Relaxed structures: Zn2SnS2Se

In Zn2SnS2Se, every Zn atom was replaced by Ge or Cd. Each began in the structure of Zn2SnS2Se, and the atoms and the lattice relaxed within its symmetry.

Zn2SnS2Se (Imm2), unstable to distortion according to a learned potential, relaxed in PBEsol (VASP):
{"group": "Imm2", "cell": {"a": 3.749, "b": 5.433, "c": 11.282}, "sites": [["S", "2b", 0, 0.5, 0.6631], ["S", "2b", 0, 0.5, 0.9808], ["Se", "2b", 0, 0.5, 0.3499], ["Sn", "2a", 0, 0, 0.6599], ["Zn", "2a", 0, 0, 0.0104], ["Zn", "2a", 0, 0, 0.3359]]}

Ge2SnS2Se (Imm2), unstable to distortion according to a learned potential, relaxed in PBEsol (VASP):
{"group": "Imm2", "cell": {"a": 3.902, "b": 5.57, "c": 11.903}, "sites": [["Ge", "2a", 0, 0, 0.0119], ["Ge", "2a", 0, 0, 0.3398], ["S", "2b", 0, 0.5, 0.6599], ["S", "2b", 0, 0.5, 0.9829], ["Se", "2b", 0, 0.5, 0.3402], ["Sn", "2a", 0, 0, 0.6653]]}

Cd2SnS2Se (Imm2), unstable to distortion according to a learned potential, relaxed in PBEsol (VASP):
{"group": "Imm2", "cell": {"a": 3.957, "b": 5.63, "c": 11.791}, "sites": [["Cd", "2a", 0, 0, 0.0082], ["Cd", "2a", 0, 0, 0.3327], ["S", "2b", 0, 0.5, 0.6663], ["S", "2b", 0, 0.5, 0.9909], ["Se", "2b", 0, 0.5, 0.3423], ["Sn", "2a", 0, 0, 0.6595]]}

Cd2SnS2Se (Imm2), held on the lattice of Zn2SnS2Se, relaxed in PBEsol (VASP):
{"group": "Imm2", "cell": {"a": 3.749, "b": 5.433, "c": 11.281}, "sites": [["Cd", "2a", 0, 0, 0.0093], ["Cd", "2a", 0, 0, 0.3313], ["S", "2b", 0, 0.5, 0.6675], ["S", "2b", 0, 0.5, 0.9912], ["Se", "2b", 0, 0.5, 0.341], ["Sn", "2a", 0, 0, 0.6597]]}
